Relaxed structures: DyIr3B2

Superlattices of DyIr3B2 and LuIr3B2 were built with (0001) interfaces. Each has n planes of Dy and then n of Lu, and n was varied. Indices refer to the conventional cell of the ordered crystal (P6/mmm). Each stands free: its atoms and lattice relaxed, so the two kinds of layer share one in-plane lattice. The two pure crystals are given unstrained, in the same structure.

DyIr3B2 (P6/mmm), spin-polarized, relaxed in PBEsol (VASP):
{"group": "P6/mmm", "cell": {"a": 5.442, "c": 3.087}, "sites": [["B", "2d", "1/3", "2/3", 0.5], ["Dy", "1b", 0, 0, 0.5], ["Ir", "3f", 0, 0.5, 0]]}

LuIr3B2 (P6/mmm), relaxed in PBEsol (VASP):
{"group": "P6/mmm", "cell": {"a": 5.393, "c": 3.102}, "sites": [["B", "2d", "1/3", "2/3", 0.5], ["Ir", "3f", 0, 0.5, 0], ["Lu", "1b", 0, 0, 0.5]]}
